TiVO4 (Pnc2)

The starting structure is that of TiO2 (Pbcn), with half of the Ti replaced by V in one ordered arrangement.

PBEsol: plane-wave DFT (VASP), gave the structure
LDA+U: plane-wave DFT (GPAW; U = 3.25 eV on V 3d), at the PBEsol geometry
MACE-MPA-0: machine-learned potential, relaxed for itself

Computing times, on virtual CPUs of a shared server
Method | k-points | One run
PBEsol (VASP) | 7×7×6 | not given
LDA+U (GPAW) | 7×7×6 | 4 min on 8 CPUs
r2SCAN (VASP) | 7×7×6 | not given
MACE-MPA-0 | n/a | under 1 s on 1 CPU
One run is the wall time to compute the 12-atom cell from scratch, at fixed geometry with those k-points, plus any analysis of its bands, orbitals and charges, which differs between methods.

The spins were started parallel, and another order may lie lower. The k-mesh alone can make changes of about 3% in the density of states, so its trend here is hardly resolved.

The crystal is orthorhombic (Pnc2). Its primitive cell in POSCAR format:
TiVO4
1.0
0 0 4.8563
4.478 0 0
0 5.4384 0
O Ti V
8 2 2
Direct
0.6701 0.2741 0.6236
0.8416 0.7665 0.8793
0.1584 0.2335 0.8793
0.3299 0.7259 0.6236
0.1584 0.2665 0.3793
0.3299 0.7741 0.1236
0.6701 0.2259 0.1236
0.8416 0.7335 0.3793
0.5 0 0.8333
0.5 0.5 0.3333
0 0.5 0.661
0 0 0.161

Property | PBEsol | LDA+U | MACE-MPA-0
Band gap (eV) | 0.00 | 0.90 | n/a
Formation energy (eV/atom) | −2.774 | n/a | n/a
Spin moment per atom (μB) | 0.17 | 0.17 | n/a
Volume per atom (Å³) | 9.86 | n/a | 10.47

It has no band gap in PBEsol, and the states at the Fermi level are mainly V d.

A sample of this composition has been made, with a cell that fits P42/mnm (quoted by Hiroi, 2015).

At 0 K, MACE-MPA-0 finds it unstable, with imaginary vibration at the zone centre (down to 145i cm⁻¹).